Relaxed structures: YZn

In YZn, a fraction x of the Zn atoms was replaced by Hg. Every composition used one cell of 4 atoms with 2 of these sites, and the atoms and the lattice relaxed.

YZn (Pm-3m), relaxed in LDA (Quantum ESPRESSO):
{"group": "Pm-3m", "cell": {"a": 3.469}, "sites": [["Y", "1a", 0, 0, 0], ["Zn", "1b", 0.5, 0.5, 0.5]]}

Y2ZnHg (Fm-3m), relaxed in PBEsol (VASP):
{"group": "Fm-3m", "cell": {"a": 7.207}, "sites": [["Hg", "4a", 0, 0, 0], ["Y", "8c", 0.25, 0.25, 0.25], ["Zn", "4b", 0, 0, 0.5]]}

Y2ZnHg (Fm-3m), relaxed in LDA (Quantum ESPRESSO):
{"group": "Fm-3m", "cell": {"a": 7.117}, "sites": [["Hg", "4a", 0, 0, 0], ["Y", "8c", 0.25, 0.25, 0.25], ["Zn", "4b", 0, 0, 0.5]]}
